Computed properties of RbInBr4 (P21/c)

This crystal was modelled from RbAuBr4 (P21/c) by replacing Au by In.

Structure relaxed by PBEsol in the program VASP. Also run on that structure: the hybrid HSE06@PBE (GPAW) and MS2 (GPAW). Relaxed separately: the machine-learned potential PET-OMat-S.

Computing times, on virtual CPUs of a shared server
Method | k-points | One run
PBEsol (VASP) | 4×4×3 | not given
MS2 (GPAW) | 4×4×3 | 6.8 min on 4 CPUs
HSE06@PBE (GPAW) | 2×2×2 | 2 min on 4 CPUs
PET-OMat-S | n/a | under 1 s on 1 CPU
One run is the wall time to compute the 12-atom cell from scratch, at fixed geometry with those k-points, plus any analysis of its bands, orbitals and charges, which differs between methods.

An atom moved by 1.0 Å as the cell relaxed, so its bonds may not be those that it was built with. The cell's proportions changed by 104% as it relaxed. The formation energy's elemental references include the Br2 molecule. In PBEsol, the valence edge lies off the points of symmetry and was only roughly located, which at times puts the hole mass 10% or more off.

The crystal is monoclinic, P21/c (No. 14), with a = 7.994 Å, b = 7.215 Å, c = 7.139 Å, β = 94.8°. Its sites are Br 4e (0.309, 0.100, 0.063), 4e (0.101, 0.673, 0.187); Rb 2d (1/2, 0, 1/2); In 2a (0, 0, 0). Rb has 6 Br at 3.31 to 3.77 Å; In has 6 Br at 2.58 to 2.80 Å.

At 0 K, PBEsol finds a vibration that is very soft or unstable, though local-orbital PBEsol in the program SIESTA finds no imaginary vibration at the zone centre.

Property | Method and value
Band gap (eV) | PBEsol gives 1.87, HSE06@PBE gives 2.96, MS2 gives 2.43
Formation energy (eV/atom) | PBEsol gives −1.256, PET-OMat-S gives −1.267
Volume per atom (Å³) | PBEsol gives 34.19, PET-OMat-S gives 37.13
Bulk modulus (GPa) | PBEsol gives 16, PET-OMat-S gives 13
Harmonic-mean electron mass (m_e) | PBEsol gives 0.483
Harmonic-mean hole mass (m_e) | PBEsol gives 2.55
Long-wavelength refractive index | PBEsol gives 1.95
Shear modulus (GPa) | PBEsol gives 7, PET-OMat-S gives 7

In PBEsol the gap is indirect; the valence edge is mainly Br p; the conduction edge is mainly Br p and In s.